Relaxed structures: BaPt3Ni2

One point defect at a time was put into BaPt3Ni2: Pt-on-Ni antisite; Ba vacancy. The perfect cell has 36 atoms. Its lattice was held, and the atoms relaxed.

BaPt3Ni2 (P6/mmm), relaxed in r2SCAN:
{"group": "P6/mmm", "cell": {"a": 5.483, "c": 4.02}, "sites": [["Ba", "1a", 0, 0, 0], ["Ni", "2c", "1/3", "2/3", 0], ["Pt", "3g", 0, 0.5, 0.5]]}

BaPt3Ni2 (P6/mmm), relaxed in PBEsol:
{"group": "P6/mmm", "cell": {"a": 5.42, "c": 4.016}, "sites": [["Ba", "1a", 0, 0, 0], ["Ni", "2c", "1/3", "2/3", 0], ["Pt", "3g", 0, 0.5, 0.5]]}

A neutral Pt-on-Ni antisite in BaPt3Ni2 (P6/mmm), 36-atom cell, relaxed in r2SCAN:
{"group": "R32", "cell": {"a": 9.496, "c": 24.118}, "sites": [["Ba", "9d", 0, 0.6662, 0], ["Ba", "9e", 0, 0.6645, 0.5], ["Ni", "3a", 0, 0, 0], ["Ni", "6c", 0, 0, 0.1671], ["Ni", "6c", 0, 0, 0.3319], ["Ni", "9d", 0, 0.3288, 0], ["Ni", "9e", 0, 0.3309, 0.5], ["Pt", "3b", 0, 0, 0.5], ["Pt", "18f", 0.0004, 0.1661, 0.9162], ["Pt", "18f", 0.0004, 0.1696, 0.5865], ["Pt", "18f", 0.0009, 0.1675, 0.7501]]}

A neutral Pt-on-Ni antisite in BaPt3Ni2 (P6/mmm), 36-atom cell, relaxed in PBEsol:
{"group": "R32", "cell": {"a": 9.388, "c": 24.098}, "sites": [["Ba", "9d", 0, 0.6637, 0], ["Ba", "9e", 0, 0.6661, 0.5], ["Ni", "3b", 0, 0, 0.5], ["Ni", "6c", 0, 0, 0.1681], ["Ni", "6c", 0, 0, 0.3329], ["Ni", "9d", 0, 0.3297, 0], ["Ni", "9e", 0, 0.3282, 0.5], ["Pt", "3a", 0, 0, 0], ["Pt", "18f", 0.0001, 0.166, 0.4161], ["Pt", "18f", 0.0005, 0.1693, 0.0864], ["Pt", "18f", 0.0007, 0.1675, 0.2501]]}

A neutral Ba vacancy in BaPt3Ni2 (P6/mmm), 36-atom cell, relaxed in r2SCAN:
{"group": "R-3m", "cell": {"a": 9.496, "c": 24.118}, "sites": [["Ba", "3b", 0, 0, 0.5], ["Ba", "6c", 0, 0, 0.1634], ["Ba", "6c", 0, 0, 0.3327], ["Ni", "18f", 0, 0.3121, 0], ["Ni", "18g", 0, 0.3285, 0.5], ["Pt", "18h", 0.0001, 0.5001, 0.9191], ["Pt", "18h", 0.0007, 0.5003, 0.5819], ["Pt", "18h", 0.0014, 0.5007, 0.7504]]}

A neutral Ba vacancy in BaPt3Ni2 (P6/mmm), 36-atom cell, relaxed in PBEsol:
{"group": "R-3m", "cell": {"a": 9.388, "c": 24.098}, "sites": [["Ba", "3b", 0, 0, 0.5], ["Ba", "6c", 0, 0, 0.1641], ["Ba", "6c", 0, 0, 0.3328], ["Ni", "18f", 0, 0.3117, 0], ["Ni", "18g", 0, 0.3275, 0.5], ["Pt", "18h", 0, 0.5, 0.0806], ["Pt", "18h", 0.0008, 0.5004, 0.5817], ["Pt", "18h", 0.0015, 0.5007, 0.7504]]}
